Relaxed structures: SnPt2S2Se4

A uniaxial stress strained SnPt2S2Se4 along [1-100]. Positive strain is tensile. Indices refer to the conventional cell of the ordered crystal (P3m1). The atoms and the rest of the lattice relaxed, so that the only stress is the imposed one.

SnPt2S2Se4 (P3m1), -2.4% uniaxial strain along [1-100], relaxed in r2SCAN+D3(BJ) (VASP):
{"group": "Cm", "cell": {"a": 6.255, "b": 3.726, "c": 16.788, "beta": 91.16}, "sites": [["Pt", "2a", 0.0004, 0, 0.6516], ["Pt", "2a", 0.4991, 0.5, 0.351], ["S", "2a", 0.3308, 0, 0.9045], ["S", "2a", 0.3325, 0, 0.5813], ["Se", "2a", 0.1665, 0.5, 0.4296], ["Se", "2a", 0.1677, 0.5, 0.7299], ["Se", "2a", 0.1703, 0.5, 0.0887], ["Se", "2a", 0.3319, 0, 0.2712], ["Sn", "2a", 0.0008, 0, 0.9923]]}

SnPt2S2Se4 (P3m1), -2.4% uniaxial strain along [1-100], relaxed in rev-vdW-DF2 (VASP):
{"group": "Cm", "cell": {"a": 6.33, "b": 3.774, "c": 16.194, "beta": 91.18}, "sites": [["Pt", "2a", 0.0014, 0, 0.6509], ["Pt", "2a", 0.4982, 0.5, 0.353], ["S", "2a", 0.3313, 0, 0.8981], ["S", "2a", 0.3333, 0, 0.5784], ["Se", "2a", 0.1657, 0.5, 0.4342], ["Se", "2a", 0.1686, 0.5, 0.7322], ["Se", "2a", 0.1697, 0.5, 0.0923], ["Se", "2a", 0.3312, 0, 0.2703], ["Sn", "2a", 0.0007, 0, 0.9907]]}

SnPt2S2Se4 (P3m1), -1.2% uniaxial strain along [1-100], relaxed in r2SCAN+D3(BJ) (VASP):
{"group": "Cm", "cell": {"a": 6.331, "b": 3.713, "c": 16.679, "beta": 90.51}, "sites": [["Pt", "2a", 0.4999, 0.5, 0.3514], ["Pt", "2a", 0.5, 0.5, 0.6513], ["S", "2a", 0.3322, 0, 0.904], ["S", "2a", 0.3329, 0, 0.5811], ["Se", "2a", 0.1667, 0.5, 0.4299], ["Se", "2a", 0.1667, 0.5, 0.7297], ["Se", "2a", 0.1682, 0.5, 0.0888], ["Se", "2a", 0.3331, 0, 0.2717], ["Sn", "2a", 0.0003, 0, 0.9921]]}

SnPt2S2Se4 (P3m1), -1.2% uniaxial strain along [1-100], relaxed in rev-vdW-DF2 (VASP):
{"group": "Cm", "cell": {"a": 6.407, "b": 3.758, "c": 16.097, "beta": 90.55}, "sites": [["Pt", "2a", 0.0006, 0, 0.6509], ["Pt", "2a", 0.4993, 0.5, 0.3531], ["S", "2a", 0.3323, 0, 0.8977], ["S", "2a", 0.3333, 0, 0.5785], ["Se", "2a", 0.1662, 0.5, 0.4343], ["Se", "2a", 0.1674, 0.5, 0.7321], ["Se", "2a", 0.168, 0.5, 0.0924], ["Se", "2a", 0.3325, 0, 0.2704], ["Sn", "2a", 0.0003, 0, 0.9905]]}

SnPt2S2Se4 (P3m1), +1.2% uniaxial strain along [1-100], relaxed in r2SCAN+D3(BJ) (VASP):
{"group": "Cm", "cell": {"a": 6.485, "b": 3.688, "c": 16.45, "beta": 90.41}, "sites": [["Pt", "2a", 0.0003, 0, 0.3521], ["Pt", "2a", 0.4998, 0.5, 0.6509], ["S", "2a", 0.1656, 0.5, 0.9031], ["S", "2a", 0.1662, 0.5, 0.5806], ["Se", "2a", 0.1671, 0.5, 0.2724], ["Se", "2a", 0.333, 0, 0.7292], ["Se", "2a", 0.3335, 0, 0.4307], ["Se", "2a", 0.3344, 0, 0.0892], ["Sn", "2a", 0.0002, 0, 0.9918]]}

SnPt2S2Se4 (P3m1), +1.2% uniaxial strain along [1-100], relaxed in rev-vdW-DF2 (VASP):
{"group": "Cm", "cell": {"a": 6.563, "b": 3.732, "c": 15.862, "beta": 90.47}, "sites": [["Pt", "2a", 0.0004, 0, 0.6514], ["Pt", "2a", 0.4996, 0.5, 0.3527], ["S", "2a", 0.1657, 0.5, 0.8967], ["S", "2a", 0.1665, 0.5, 0.5789], ["Se", "2a", 0.1663, 0.5, 0.27], ["Se", "2a", 0.3331, 0, 0.4341], ["Se", "2a", 0.3337, 0, 0.7326], ["Se", "2a", 0.3344, 0, 0.0931], ["Sn", "2a", 0.0002, 0, 0.9903]]}

SnPt2S2Se4 (P3m1), +2.4% uniaxial strain along [1-100], relaxed in r2SCAN+D3(BJ) (VASP):
{"group": "Cm", "cell": {"a": 6.562, "b": 3.678, "c": 16.325, "beta": 90.74}, "sites": [["Pt", "2a", 0.0008, 0, 0.3523], ["Pt", "2a", 0.4993, 0.5, 0.6509], ["S", "2a", 0.1647, 0.5, 0.9025], ["S", "2a", 0.1655, 0.5, 0.5805], ["Se", "2a", 0.168, 0.5, 0.2726], ["Se", "2a", 0.3321, 0, 0.7292], ["Se", "2a", 0.3338, 0, 0.4309], ["Se", "2a", 0.3354, 0, 0.0894], ["Sn", "2a", 0.0006, 0, 0.9916]]}

SnPt2S2Se4 (P3m1), +2.4% uniaxial strain along [1-100], relaxed in rev-vdW-DF2 (VASP):
{"group": "Cm", "cell": {"a": 6.641, "b": 3.72, "c": 15.737, "beta": 90.87}, "sites": [["Pt", "2a", 0.0008, 0, 0.6518], ["Pt", "2a", 0.4994, 0.5, 0.3525], ["S", "2a", 0.1646, 0.5, 0.8961], ["S", "2a", 0.1663, 0.5, 0.5791], ["Se", "2a", 0.1663, 0.5, 0.2697], ["Se", "2a", 0.3329, 0, 0.434], ["Se", "2a", 0.3339, 0, 0.7331], ["Se", "2a", 0.3353, 0, 0.0935], ["Sn", "2a", 0.0005, 0, 0.9902]]}

SnPt2S2Se4 (P3m1), +2.4% uniaxial strain along [1-100], other dimensions held, relaxed in r2SCAN+D3(BJ) (VASP):
{"group": "Cm", "cell": {"a": 6.562, "b": 3.7, "c": 16.564, "beta": 90.0}, "sites": [["Pt", "2a", 0.004, 0, 0.3528], ["Pt", "2a", 0.498, 0.5, 0.6505], ["S", "2a", 0.1648, 0.5, 0.9039], ["S", "2a", 0.1659, 0.5, 0.5813], ["Se", "2a", 0.173, 0.5, 0.2744], ["Se", "2a", 0.3291, 0, 0.7274], ["Se", "2a", 0.3313, 0, 0.0879], ["Se", "2a", 0.3352, 0, 0.4301], ["Sn", "2a", 0.4986, 0.5, 0.9916]]}

SnPt2S2Se4 (P3m1), +2.4% uniaxial strain along [1-100], other dimensions held, relaxed in rev-vdW-DF2 (VASP):
{"group": "Cm", "cell": {"a": 6.641, "b": 3.744, "c": 15.986, "beta": 90.0}, "sites": [["Pt", "2a", 0.003, 0, 0.3537], ["Pt", "2a", 0.4989, 0.5, 0.651], ["S", "2a", 0.165, 0.5, 0.8974], ["S", "2a", 0.1666, 0.5, 0.5796], ["Se", "2a", 0.1721, 0.5, 0.2724], ["Se", "2a", 0.3299, 0, 0.7308], ["Se", "2a", 0.3314, 0, 0.0914], ["Se", "2a", 0.3343, 0, 0.4338], ["Sn", "2a", 0.4988, 0.5, 0.9899]]}
